Relaxed structures: MnRhCd2

Hydrostatic pressure was applied to MnRhCd2. The atoms and the lattice relaxed at each pressure.

MnRhCd2 (Fm-3m), at 1.5 GPa, spin-polarized, relaxed in PBE (VASP):
{"group": "Fm-3m", "cell": {"a": 6.472}, "sites": [["Cd", "8c", 0.25, 0.25, 0.25], ["Mn", "4b", 0, 0, 0.5], ["Rh", "4a", 0, 0, 0]]}

MnRhCd2 (Fm-3m), at 3 GPa, spin-polarized, relaxed in PBE (VASP):
{"group": "Fm-3m", "cell": {"a": 6.444}, "sites": [["Cd", "8c", 0.25, 0.25, 0.25], ["Mn", "4b", 0, 0, 0.5], ["Rh", "4a", 0, 0, 0]]}

MnRhCd2 (Fm-3m), at 4.5 GPa, spin-polarized, relaxed in PBE (VASP):
{"group": "Fm-3m", "cell": {"a": 6.418}, "sites": [["Cd", "8c", 0.25, 0.25, 0.25], ["Mn", "4b", 0, 0, 0.5], ["Rh", "4a", 0, 0, 0]]}

MnRhCd2 (Fm-3m), at 6 GPa, spin-polarized, relaxed in PBE (VASP):
{"group": "Fm-3m", "cell": {"a": 6.394}, "sites": [["Cd", "8c", 0.25, 0.25, 0.25], ["Mn", "4b", 0, 0, 0.5], ["Rh", "4a", 0, 0, 0]]}
